Relaxed structures: Hf4SbAs2P

Films of Hf4SbAs2P with (11-20) faces were cut to different thicknesses. Each has the bulk's composition, and bare surfaces. The in-plane lattice was held at the bulk's, and all atoms relaxed.

Hf4SbAs2P (P-6m2), relaxed in PBEsol:
{"group": "P-6m2", "cell": {"a": 3.764, "c": 12.889}, "sites": [["As", "2h", "1/3", "2/3", 0.2612], ["Hf", "2g", 0, 0, 0.1485], ["Hf", "2i", "2/3", "1/3", 0.3765], ["P", "1b", 0, 0, 0.5], ["Sb", "1e", "2/3", "1/3", 0]]}

The (11-20) surface of Hf4SbAs2P (P-6m2), 3.8 Å film, relaxed in r2SCAN:
16
Lattice="12.9237 0 0 0 6.5942 0 0 0 14.8812" pbc="T T F"
Sb 0 2.197 5.757
As 3.239 5.496 6.195
As 9.685 5.496 6.195
P 6.462 2.197 6.383
Hf 1.615 0.55 7.442
Hf 4.863 0.549 7.442
Hf 8.061 0.549 7.442
Hf 11.308 0.55 7.442
Hf 1.615 3.847 7.439
Hf 4.863 3.847 7.439
Hf 8.061 3.847 7.439
Hf 11.308 3.847 7.439
P 6.462 5.494 8.498
As 3.239 2.199 8.686
As 9.685 2.199 8.686
Sb 0 5.494 9.124

The (11-20) surface of Hf4SbAs2P (P-6m2), 3.8 Å film, relaxed in PBEsol:
16
Lattice="12.8894 0 0 0 6.5193 0 0 0 14.8812" pbc="T T F"
Sb 0 2.172 5.745
As 3.22 5.433 6.193
As 9.669 5.433 6.193
P 6.445 2.174 6.39
Hf 1.601 0.543 7.441
Hf 4.843 0.544 7.44
Hf 8.046 0.544 7.44
Hf 11.289 0.543 7.441
Hf 1.601 3.803 7.44
Hf 4.843 3.803 7.441
Hf 8.046 3.803 7.441
Hf 11.289 3.803 7.44
P 6.445 5.433 8.491
As 3.22 2.173 8.689
As 9.669 2.173 8.689
Sb 0 5.432 9.136

The (11-20) surface of Hf4SbAs2P (P-6m2), 5.6 Å film, relaxed in r2SCAN:
24
Lattice="12.9237 0 0 0 6.5942 0 0 0 16.7623" pbc="T T F"
Sb 0 3.074 6.156
As 3.342 5.482 6.312
As 9.582 5.482 6.312
P 6.462 1.418 6.551
Hf 1.848 0.955 6.747
Hf 11.076 0.955 6.747
Hf 4.883 3.419 6.804
Hf 8.04 3.419 6.804
Hf 4.894 0.15 8.381
Hf 8.03 0.15 8.381
As 3.328 2.196 8.381
As 9.596 2.196 8.381
Hf 1.795 4.233 8.381
Hf 11.129 4.233 8.381
P 6.462 4.604 8.381
Sb 0 6.366 8.381
Hf 1.848 0.955 10.015
Hf 11.076 0.955 10.015
Hf 4.883 3.419 9.958
Hf 8.04 3.419 9.958
P 6.462 1.418 10.211
As 3.342 5.482 10.45
As 9.582 5.482 10.45
Sb 0 3.074 10.606

The (11-20) surface of Hf4SbAs2P (P-6m2), 5.6 Å film, relaxed in PBEsol:
24
Lattice="12.8894 0 0 0 6.5193 0 0 0 16.7623" pbc="T T F"
Sb 0 3.08 6.223
As 3.336 5.418 6.302
As 9.553 5.418 6.302
P 6.445 1.372 6.598
Hf 1.848 0.963 6.724
Hf 11.042 0.963 6.724
Hf 4.86 3.353 6.807
Hf 8.03 3.353 6.807
Hf 4.867 0.118 8.381
Hf 8.022 0.118 8.381
As 3.304 2.158 8.381
As 9.586 2.158 8.381
Hf 1.82 4.228 8.381
Hf 11.069 4.228 8.381
P 6.445 4.521 8.381
Sb 0 6.34 8.381
Hf 1.848 0.963 10.038
Hf 11.042 0.963 10.038
Hf 4.86 3.353 9.956
Hf 8.03 3.353 9.956
P 6.445 1.372 10.164
Sb 0 3.08 10.54
As 3.336 5.418 10.46
As 9.553 5.418 10.46

The (11-20) surface of Hf4SbAs2P (P-6m2), 7.5 Å film, relaxed in r2SCAN:
32
Lattice="12.9237 0 0 0 6.5942 0 0 0 18.6435" pbc="T T F"
Sb 0 2.985 6.051
As 3.396 5.49 6.192
As 9.528 5.49 6.192
P 6.462 1.479 6.609
Hf 1.913 0.966 6.786
Hf 11.011 0.966 6.786
Hf 4.821 3.394 6.979
Hf 8.102 3.394 6.979
Hf 1.792 4.309 8.061
Hf 11.132 4.309 8.061
Hf 4.878 0.094 8.209
Hf 8.046 0.094 8.209
P 6.462 4.539 8.489
Sb 0 6.515 8.484
As 3.249 2.166 8.606
As 9.675 2.166 8.606
As 3.249 5.463 10.037
As 9.675 5.463 10.037
P 6.462 1.242 10.154
Sb 0 3.218 10.159
Hf 4.878 3.391 10.434
Hf 8.046 3.391 10.434
Hf 1.792 1.012 10.583
Hf 11.132 1.012 10.583
Hf 4.821 0.097 11.665
Hf 8.102 0.097 11.665
Hf 1.913 4.263 11.858
Hf 11.011 4.263 11.858
P 6.462 4.776 12.035
As 3.396 2.193 12.451
As 9.528 2.193 12.451
Sb 0 6.282 12.592

The (11-20) surface of Hf4SbAs2P (P-6m2), 7.5 Å film, relaxed in PBEsol:
32
Lattice="12.8894 0 0 0 6.5193 0 0 0 18.6435" pbc="T T F"
Sb 0 2.972 6.122
As 3.392 5.427 6.194
As 9.498 5.427 6.194
P 6.445 1.441 6.656
Hf 1.92 0.969 6.806
Hf 10.969 0.969 6.806
Hf 4.803 3.339 6.993
Hf 8.087 3.339 6.993
Hf 1.796 4.282 8.071
Hf 11.093 4.282 8.071
Hf 4.859 0.07 8.223
Hf 8.031 0.07 8.223
P 6.445 4.469 8.511
Sb 0 6.465 8.507
As 3.243 2.143 8.628
As 9.647 2.143 8.628
As 3.243 5.403 10.016
As 9.647 5.403 10.016
P 6.445 1.209 10.132
Sb 0 3.205 10.137
Hf 4.859 3.33 10.421
Hf 8.031 3.33 10.421
Hf 1.796 1.023 10.572
Hf 11.093 1.023 10.572
Hf 4.803 0.079 11.65
Hf 8.087 0.079 11.65
Hf 1.92 4.229 11.838
Hf 10.969 4.229 11.838
P 6.445 4.701 11.987
As 3.392 2.167 12.45
As 9.498 2.167 12.45
Sb 0 6.231 12.521

The (11-20) surface of Hf4SbAs2P (P-6m2), 9.4 Å film, relaxed in r2SCAN:
40
Lattice="12.9237 0 0 0 6.5942 0 0 0 20.5246" pbc="T T F"
Sb 0 3.072 6.066
As 3.404 5.5 6.237
As 9.519 5.5 6.237
P 6.462 1.376 6.6
Hf 1.858 0.954 6.712
Hf 11.065 0.954 6.712
Hf 4.932 3.418 6.846
Hf 7.991 3.418 6.846
Hf 1.818 4.298 8.138
Hf 11.106 4.298 8.138
Hf 4.879 0.093 8.278
Hf 8.045 0.093 8.278
As 3.327 2.197 8.389
As 9.596 2.197 8.389
Sb 0 6.483 8.418
P 6.462 4.53 8.512
Hf 1.881 1.097 10.262
P 6.462 1.132 10.262
Hf 11.043 1.097 10.262
Sb 0 3.301 10.262
Hf 4.837 3.295 10.262
Hf 8.087 3.295 10.262
As 3.274 5.457 10.262
As 9.649 5.457 10.262
P 6.462 4.53 12.013
As 3.327 2.197 12.135
As 9.596 2.197 12.135
Sb 0 6.483 12.106
Hf 4.879 0.093 12.246
Hf 8.045 0.093 12.246
Hf 1.818 4.298 12.386
Hf 11.106 4.298 12.386
Hf 4.932 3.418 13.678
Hf 7.991 3.418 13.678
Hf 1.858 0.954 13.813
Hf 11.065 0.954 13.813
P 6.462 1.376 13.925
As 3.404 5.5 14.288
As 9.519 5.5 14.288
Sb 0 3.072 14.459

The (11-20) surface of Hf4SbAs2P (P-6m2), 9.4 Å film, relaxed in PBEsol:
40
Lattice="12.8894 0 0 0 6.5193 0 0 0 20.5246" pbc="T T F"
Sb 0 3.07 6.164
As 3.399 5.441 6.252
As 9.49 5.441 6.252
Hf 1.852 0.955 6.732
Hf 11.037 0.955 6.732
P 6.445 1.341 6.662
Hf 4.915 3.369 6.87
Hf 7.975 3.369 6.87
Hf 1.846 4.281 8.191
Hf 11.043 4.281 8.191
Hf 4.853 0.062 8.322
Hf 8.036 0.062 8.322
As 3.319 2.165 8.406
As 9.571 2.165 8.406
Sb 0 6.424 8.447
P 6.445 4.463 8.538
Hf 1.883 1.087 10.262
P 6.445 1.099 10.262
Hf 11.006 1.087 10.262
Hf 4.822 3.245 10.262
Hf 8.067 3.245 10.262
Sb 0 3.286 10.262
As 3.278 5.394 10.262
As 9.611 5.394 10.262
P 6.445 4.463 11.987
As 3.319 2.165 12.119
As 9.571 2.165 12.119
Sb 0 6.424 12.078
Hf 4.853 0.062 12.202
Hf 8.036 0.062 12.202
Hf 1.846 4.281 12.334
Hf 11.043 4.281 12.334
Hf 4.915 3.369 13.655
Hf 7.975 3.369 13.655
Hf 1.852 0.955 13.793
Hf 11.037 0.955 13.793
P 6.445 1.341 13.863
As 3.399 5.441 14.272
As 9.49 5.441 14.272
Sb 0 3.07 14.36
